Relaxed structures: Zr4Ga2S

In Zr4Ga2S, every Zr atom was replaced by Ti, Sn or Hf. Each began in the structure of Zr4Ga2S, and the atoms and the lattice relaxed within its symmetry.

Zr4Ga2S (C2/m), relaxed in PBEsol (GPAW):
{"group": "C2/m", "cell": {"a": 10.796, "b": 3.771, "c": 7.814, "beta": 123.63}, "sites": [["Ga", "4i", 0.1251, 0.5, 0.6663], ["S", "2a", 0, 0, 0], ["Zr", "4i", 0.0988, 0, 0.3743], ["Zr", "4i", 0.1725, 0.5, 0.0743]]}

Ti4Ga2S (C2/m), relaxed in PBEsol (GPAW):
{"group": "C2/m", "cell": {"a": 10.254, "b": 3.444, "c": 7.39, "beta": 122.68}, "sites": [["Ga", "4i", 0.1284, 0.5, 0.6685], ["S", "2a", 0, 0, 0], ["Ti", "4i", 0.106, 0, 0.3739], ["Ti", "4i", 0.1694, 0.5, 0.0634]]}

Sn4Ga2S (C2/m), unstable to distortion according to a learned potential, relaxed in PBEsol (GPAW):
{"group": "C2/m", "cell": {"a": 12.676, "b": 3.49, "c": 9.318, "beta": 128.12}, "sites": [["Ga", "4i", 0.078, 0.5, 0.4582], ["S", "2a", 0, 0, 0], ["Sn", "4i", 0.1303, 0, 0.8395], ["Sn", "4i", 0.1886, 0.5, 0.2794]]}

Hf4Ga2S (C2/m), relaxed in PBEsol (GPAW):
{"group": "C2/m", "cell": {"a": 10.655, "b": 3.764, "c": 7.646, "beta": 122.91}, "sites": [["Ga", "4i", 0.1228, 0.5, 0.67], ["Hf", "4i", 0.1044, 0, 0.3811], ["Hf", "4i", 0.1742, 0.5, 0.0805], ["S", "2a", 0, 0, 0]]}

Ti4Ga2S (C2/m), held on the lattice of Zr4Ga2S, relaxed in r2SCAN (VASP):
{"group": "C2/m", "cell": {"a": 11.041, "b": 3.788, "c": 7.897, "beta": 124.22}, "sites": [["Ga", "4i", 0.1272, 0.5, 0.6705], ["S", "2a", 0, 0, 0], ["Ti", "4i", 0.1065, 0, 0.3776], ["Ti", "4i", 0.1677, 0.5, 0.0666]]}

Ti4Ga2S (C2/m), held on the lattice of Zr4Ga2S, relaxed in PBEsol (GPAW):
{"group": "C2/m", "cell": {"a": 10.794, "b": 3.771, "c": 7.813, "beta": 123.62}, "sites": [["Ga", "4i", 0.1313, 0.5, 0.6691], ["S", "2a", 0, 0, 0], ["Ti", "4i", 0.1034, 0, 0.3728], ["Ti", "4i", 0.1655, 0.5, 0.064]]}
